Relaxed structures: CuAlSe2

In CuAlSe2, a fraction x of the Al atoms was replaced by Ga. Every composition used one cell of 8 atoms with 2 of these sites, and the atoms and the lattice relaxed.

Cu2AlGaSe4 (I-4), relaxed in PBE:
{"group": "I-4", "cell": {"a": 5.66, "c": 11.205}, "sites": [["Al", "2b", 0, 0, 0.5], ["Cu", "2a", 0, 0, 0], ["Cu", "2c", 0, 0.5, 0.25], ["Ga", "2d", 0, 0.5, 0.75], ["Se", "8g", 0.2475, 0.7476, 0.3763]]}
